Relaxed structures: TaCrB4

Films of TaCrB4 with (11-20) faces were cut to different thicknesses. Each has the bulk's composition, and bare surfaces. The in-plane lattice was held at the bulk's, and all atoms relaxed.

The (11-20) surface of TaCrB4 (P6/mmm), 4.6 Å film, spin-polarized, relaxed in PBEsol:
18
Lattice="6.1367 0 0 0 5.2947 0 0 0 16.0569" pbc="T T F"
B 1.702 0.877 6.504
B 4.435 0.877 6.504
B 1.702 4.418 6.504
B 4.435 4.418 6.504
Ta 0 2.647 6.567
Cr 3.068 2.647 6.738
Ta 0 0 8.028
Cr 3.068 0 8.028
B 1.591 1.753 8.028
B 4.545 1.753 8.028
B 1.591 3.541 8.028
B 4.545 3.541 8.028
Cr 3.068 2.647 9.319
Ta 0 2.647 9.49
B 1.702 0.877 9.553
B 4.435 0.877 9.553
B 1.702 4.418 9.553
B 4.435 4.418 9.553

The (11-20) surface of TaCrB4 (P6/mmm), 6.1 Å film, spin-polarized, relaxed in PBEsol:
24
Lattice="6.1367 0 0 0 5.2947 0 0 0 17.5854" pbc="T T F"
B 1.737 0.864 6.506
B 4.399 0.864 6.506
B 1.737 4.431 6.506
B 4.399 4.431 6.506
Ta 0 2.647 6.596
Cr 3.068 2.647 6.783
Ta 0 0 7.992
B 1.599 1.757 8.019
B 4.538 1.757 8.019
B 1.599 3.538 8.019
B 4.538 3.538 8.019
Cr 3.068 0 8.097
Cr 3.068 2.647 9.488
B 1.599 0.89 9.567
B 4.538 0.89 9.567
Ta 0 2.647 9.593
B 1.599 4.404 9.567
B 4.538 4.404 9.567
Cr 3.068 0 10.803
Ta 0 0 10.989
B 1.737 1.784 11.079
B 4.399 1.784 11.079
B 1.737 3.511 11.079
B 4.399 3.511 11.079

The (11-20) surface of TaCrB4 (P6/mmm), 7.6 Å film, spin-polarized, relaxed in PBEsol:
30
Lattice="6.1367 0 0 0 5.2947 0 0 0 19.1138" pbc="T T F"
B 1.724 0.864 6.51
B 4.412 0.864 6.51
B 1.724 4.431 6.51
B 4.412 4.431 6.51
Ta 0 2.647 6.59
Cr 3.068 2.647 6.759
Ta 0 0 8.005
B 1.613 1.759 8.023
B 4.524 1.759 8.023
B 1.613 3.536 8.023
B 4.524 3.536 8.023
Cr 3.068 0 8.093
B 1.612 0.881 9.557
B 4.525 0.881 9.557
Ta 0 2.647 9.557
Cr 3.068 2.647 9.557
B 1.612 4.413 9.557
B 4.525 4.413 9.557
Cr 3.068 0 11.021
Ta 0 0 11.109
B 1.613 1.759 11.091
B 4.524 1.759 11.091
B 1.613 3.536 11.091
B 4.524 3.536 11.091
Cr 3.068 2.647 12.355
Ta 0 2.647 12.524
B 1.724 0.864 12.604
B 4.412 0.864 12.604
B 1.724 4.431 12.604
B 4.412 4.431 12.604

The (11-20) surface of TaCrB4 (P6/mmm), 9.2 Å film, spin-polarized, relaxed in PBEsol:
36
Lattice="6.1367 0 0 0 5.2947 0 0 0 20.6423" pbc="T T F"
B 1.715 0.868 6.507
B 4.422 0.868 6.507
B 1.715 4.427 6.507
B 4.422 4.427 6.507
Ta 0 2.647 6.587
Cr 3.068 2.647 6.784
Ta 0 0 8.001
Cr 3.068 0 8.048
B 1.609 1.753 8.028
B 4.528 1.753 8.028
B 1.609 3.542 8.028
B 4.528 3.542 8.028
Cr 3.068 2.647 9.537
B 1.635 0.881 9.563
B 4.501 0.881 9.563
Ta 0 2.647 9.557
B 1.635 4.414 9.563
B 4.501 4.414 9.563
Ta 0 0 11.086
Cr 3.068 0 11.106
B 1.635 1.767 11.079
B 4.501 1.767 11.079
B 1.635 3.528 11.079
B 4.501 3.528 11.079
B 1.609 0.895 12.615
B 4.528 0.895 12.615
Ta 0 2.647 12.641
Cr 3.068 2.647 12.594
B 1.609 4.4 12.615
B 4.528 4.4 12.615
Cr 3.068 0 13.859
Ta 0 0 14.056
B 1.715 1.779 14.135
B 4.422 1.779 14.135
B 1.715 3.515 14.135
B 4.422 3.515 14.135
